Relaxed structures: Nb5Te4

The amount of Er in Nb5Te4 was varied, by putting it in place of one Nb atom (12-fold site) in cells of 27, 18 and 9 atoms. In each cell the atoms and the lattice relaxed.

Nb5Te4 (I4/m), relaxed in BEEF-vdW (VASP):
{"group": "I4/m", "cell": {"a": 10.407, "c": 3.701}, "sites": [["Nb", "2a", 0, 0, 0], ["Nb", "8h", 0.1204, 0.8132, 0.5], ["Te", "8h", 0.0598, 0.2863, 0]]}

Er substituting for Nb (12-fold site) in Nb5Te4 (I4/m), 20% Er, spin-polarized, relaxed in PBEsol (our DFT code):
{"group": "I4/m", "cell": {"a": 10.572, "c": 3.578}, "sites": [["Er", "2a", 0, 0, 0], ["Nb", "8h", 0.1455, 0.8008, 0.5], ["Te", "8h", 0.0478, 0.2844, 0]]}

Er substituting for Nb (12-fold site) in Nb5Te4 (I4/m), 20% Er, spin-polarized, relaxed in r2SCAN (VASP):
{"group": "I4/m", "cell": {"a": 10.718, "c": 3.624}, "sites": [["Er", "2a", 0, 0, 0], ["Nb", "8h", 0.1469, 0.8, 0.5], ["Te", "8h", 0.0486, 0.2819, 0]]}
